Relaxed structures: Cs3CoH6

Films of Cs3CoH6 with (110) faces were cut to different thicknesses. Each has the bulk's composition, and bare surfaces. Indices refer to the conventional cell of the ordered crystal (Fm-3m). The in-plane lattice was held at the bulk's, and all atoms relaxed.

Cs3CoH6 (Fm-3m), relaxed in PBEsol (Quantum ESPRESSO):
{"group": "Fm-3m", "cell": {"a": 8.763}, "sites": [["Co", "4b", 0, 0, 0.5], ["Cs", "4a", 0, 0, 0], ["Cs", "8c", 0.25, 0.25, 0.25], ["H", "24e", 0, 0, 0.3225]]}

The (110) surface of Cs3CoH6 (Fm-3m), 6.2 Å film, relaxed in HSE06 (VASP):
20
Lattice="6.3233 0 0 0 8.9425 0 0 0 18.3048" pbc="T T F"
H 2.122 0 6.918
H 4.201 0 6.918
Cs 3.162 4.471 7.124
Cs 0 1.917 7.625
Cs 0 7.025 7.625
Co 3.162 0 8.04
H 3.162 1.581 7.962
H 3.162 7.362 7.962
H 1.175 4.471 9.139
H 5.148 4.471 9.139
H 1.986 0 9.166
H 4.337 0 9.166
H 0 2.89 10.343
Co 0 4.471 10.265
H 0 6.052 10.343
Cs 3.162 2.554 10.68
Cs 3.162 6.388 10.68
Cs 0 0 11.18
H 1.039 4.471 11.386
H 5.284 4.471 11.386

The (110) surface of Cs3CoH6 (Fm-3m), 6.2 Å film, relaxed in PBEsol (Quantum ESPRESSO):
20
Lattice="6.1966 0 0 0 8.7634 0 0 0 18.3048" pbc="T T F"
H 2.095 0 6.942
H 4.101 0 6.942
Cs 3.098 4.382 7.185
Cs 0 1.888 7.624
Cs 0 6.875 7.624
H 3.098 1.559 7.981
H 3.098 7.204 7.981
Co 3.098 0 8.082
H 1.18 4.382 9.148
H 5.016 4.382 9.148
H 1.918 0 9.157
H 4.279 0 9.157
Co 0 4.382 10.223
H 0 2.823 10.324
H 0 5.941 10.324
Cs 3.098 2.494 10.68
Cs 3.098 6.27 10.68
Cs 0 0 11.12
H 1.003 4.382 11.363
H 5.194 4.382 11.363

The (110) surface of Cs3CoH6 (Fm-3m), 6.2 Å film, relaxed in r2SCAN (VASP):
20
Lattice="6.3134 0 0 0 8.9285 0 0 0 18.3048" pbc="T T F"
H 2.125 0 6.909
H 4.189 0 6.909
Cs 3.157 4.464 7.147
Cs 0 1.925 7.606
Cs 0 7.004 7.606
Co 3.157 0 8.035
H 3.157 1.571 7.959
H 3.157 7.357 7.959
H 1.986 0 9.141
H 4.327 0 9.141
H 1.17 4.464 9.164
H 5.143 4.464 9.164
H 0 2.893 10.345
Co 0 4.464 10.27
H 0 6.035 10.345
Cs 3.157 2.54 10.699
Cs 3.157 6.389 10.699
Cs 0 0 11.158
H 1.032 4.464 11.396
H 5.281 4.464 11.396

The (110) surface of Cs3CoH6 (Fm-3m), 9.3 Å film, relaxed in HSE06 (VASP):
30
Lattice="6.3233 0 0 0 8.9425 0 0 0 21.4119" pbc="T T F"
H 2.09 0 6.542
H 4.233 0 6.542
Cs 0 1.916 7.417
Cs 0 7.027 7.417
Cs 3.162 4.471 7.521
H 3.162 1.582 7.632
H 3.162 7.36 7.632
Co 3.162 0 7.656
H 2.005 0 8.748
H 4.319 0 8.748
H 1.113 4.471 9.575
H 5.21 4.471 9.575
Cs 0 0 10.706
Cs 3.162 2.214 10.706
H 0 2.902 10.706
Co 0 4.471 10.706
H 0 6.041 10.706
Cs 3.162 6.728 10.706
H 1.113 4.471 11.837
H 5.21 4.471 11.837
H 2.005 0 12.664
H 4.319 0 12.664
Co 3.162 0 13.756
H 3.162 1.582 13.78
H 3.162 7.36 13.78
Cs 3.162 4.471 13.891
Cs 0 1.916 13.995
Cs 0 7.027 13.995
H 2.09 0 14.87
H 4.233 0 14.87

The (110) surface of Cs3CoH6 (Fm-3m), 9.3 Å film, relaxed in PBEsol (Quantum ESPRESSO):
30
Lattice="6.1966 0 0 0 8.7634 0 0 0 21.4119" pbc="T T F"
H 2.059 0 6.6
H 4.138 0 6.6
Cs 0 1.898 7.49
Cs 0 6.865 7.49
Cs 3.098 4.382 7.623
Co 3.098 0 7.727
H 3.098 1.559 7.68
H 3.098 7.204 7.68
H 1.95 0 8.798
H 4.246 0 8.798
H 1.103 4.382 9.597
H 5.094 4.382 9.597
Cs 0 0 10.706
Cs 3.098 2.161 10.706
H 0 2.828 10.706
Co 0 4.382 10.706
H 0 5.936 10.706
Cs 3.098 6.602 10.706
H 1.103 4.382 11.815
H 5.094 4.382 11.815
H 1.95 0 12.614
H 4.246 0 12.614
Co 3.098 0 13.685
H 3.098 1.559 13.732
H 3.098 7.204 13.732
Cs 3.098 4.382 13.789
Cs 0 1.898 13.922
Cs 0 6.865 13.922
H 2.059 0 14.812
H 4.138 0 14.812

The (110) surface of Cs3CoH6 (Fm-3m), 9.3 Å film, relaxed in r2SCAN (VASP):
30
Lattice="6.3134 0 0 0 8.9285 0 0 0 21.4119" pbc="T T F"
H 2.093 0 6.552
H 4.221 0 6.552
Cs 0 1.936 7.442
Cs 0 6.992 7.442
Cs 3.157 4.464 7.535
H 3.157 1.572 7.641
H 3.157 7.357 7.641
Co 3.157 0 7.669
H 2.011 0 8.755
H 4.302 0 8.755
H 1.109 4.464 9.585
H 5.205 4.464 9.585
Cs 0 0 10.706
Cs 3.157 2.211 10.706
H 0 2.902 10.706
Co 0 4.464 10.706
H 0 6.027 10.706
Cs 3.157 6.717 10.706
H 1.109 4.464 11.827
H 5.205 4.464 11.827
H 2.011 0 12.657
H 4.302 0 12.657
Co 3.157 0 13.743
H 3.157 1.572 13.771
H 3.157 7.357 13.771
Cs 3.157 4.464 13.877
Cs 0 1.936 13.97
Cs 0 6.992 13.97
H 2.093 0 14.86
H 4.221 0 14.86

The (110) surface of Cs3CoH6 (Fm-3m), 12.4 Å film, relaxed in HSE06 (VASP):
40
Lattice="6.3233 0 0 0 8.9425 0 0 0 24.5191" pbc="T T F"
H 2.105 0 6.604
H 4.218 0 6.604
Cs 3.162 4.471 7.194
Cs 0 1.918 7.474
Cs 0 7.025 7.474
Co 3.162 0 7.72
H 3.162 1.582 7.671
H 3.162 7.36 7.671
H 1.991 0 8.827
H 4.332 0 8.827
H 1.133 4.471 9.243
H 5.19 4.471 9.243
H 0 2.897 10.392
Co 0 4.471 10.37
H 0 6.046 10.392
Cs 3.162 2.258 10.555
Cs 3.162 6.685 10.555
Cs 0 0 10.923
H 1.095 4.471 11.488
H 5.229 4.471 11.488
H 2.067 0 13.031
H 4.256 0 13.031
Cs 3.162 4.471 13.596
Cs 0 2.214 13.964
Cs 0 6.729 13.964
Co 3.162 0 14.15
H 3.162 1.575 14.127
H 3.162 7.368 14.127
H 2.028 0 15.276
H 4.295 0 15.276
H 1.17 4.471 15.693
H 5.153 4.471 15.693
H 0 2.889 16.848
Co 0 4.471 16.8
H 0 6.053 16.848
Cs 3.162 2.554 17.045
Cs 3.162 6.389 17.045
Cs 0 0 17.325
H 1.057 4.471 17.915
H 5.267 4.471 17.915

The (110) surface of Cs3CoH6 (Fm-3m), 12.4 Å film, relaxed in PBEsol (Quantum ESPRESSO):
40
Lattice="6.1966 0 0 0 8.7634 0 0 0 24.5191" pbc="T T F"
H 2.073 0 6.715
H 4.124 0 6.715
Cs 3.098 4.382 7.384
Cs 0 1.895 7.571
Cs 0 6.868 7.571
Co 3.098 0 7.846
H 3.098 1.559 7.78
H 3.098 7.204 7.78
H 1.934 0 8.92
H 4.262 0 8.92
H 1.124 4.382 9.345
H 5.073 4.382 9.345
Co 0 4.382 10.443
H 0 2.824 10.467
H 0 5.939 10.467
Cs 3.098 2.19 10.654
Cs 3.098 6.574 10.654
Cs 0 0 10.929
H 1.077 4.382 11.557
H 5.12 4.382 11.557
H 2.021 0 12.962
H 4.175 0 12.962
Cs 3.098 4.382 13.59
Cs 0 2.192 13.865
Cs 0 6.571 13.865
Co 3.098 0 14.076
H 3.098 1.557 14.052
H 3.098 7.206 14.052
H 1.974 0 15.174
H 4.222 0 15.174
H 1.164 4.382 15.6
H 5.032 4.382 15.6
H 0 2.823 16.739
Co 0 4.382 16.673
H 0 5.941 16.739
Cs 3.098 2.487 16.948
Cs 3.098 6.277 16.948
Cs 0 0 17.136
H 1.025 4.382 17.804
H 5.171 4.382 17.804

The (110) surface of Cs3CoH6 (Fm-3m), 12.4 Å film, relaxed in r2SCAN (VASP):
40
Lattice="6.3134 0 0 0 8.9285 0 0 0 24.5191" pbc="T T F"
H 2.108 0 6.62
H 4.206 0 6.62
Cs 3.157 4.464 7.265
Cs 0 1.932 7.48
Cs 0 6.997 7.48
Co 3.157 0 7.74
H 3.157 1.571 7.695
H 3.157 7.358 7.695
H 1.995 0 8.832
H 4.318 0 8.832
H 1.127 4.464 9.294
H 5.186 4.464 9.294
H 0 2.898 10.427
Co 0 4.464 10.407
H 0 6.03 10.427
Cs 3.157 2.237 10.609
Cs 3.157 6.691 10.609
Cs 0 0 10.899
H 1.088 4.464 11.522
H 5.225 4.464 11.522
H 2.069 0 12.997
H 4.245 0 12.997
Cs 3.157 4.464 13.62
Cs 0 2.227 13.91
Cs 0 6.701 13.91
Co 3.157 0 14.112
H 3.157 1.566 14.092
H 3.157 7.362 14.092
H 2.03 0 15.225
H 4.284 0 15.225
H 1.161 4.464 15.687
H 5.152 4.464 15.687
H 0 2.894 16.824
Co 0 4.464 16.779
H 0 6.035 16.824
Cs 3.157 2.532 17.04
Cs 3.157 6.396 17.04
Cs 0 0 17.254
H 1.049 4.464 17.9
H 5.264 4.464 17.9
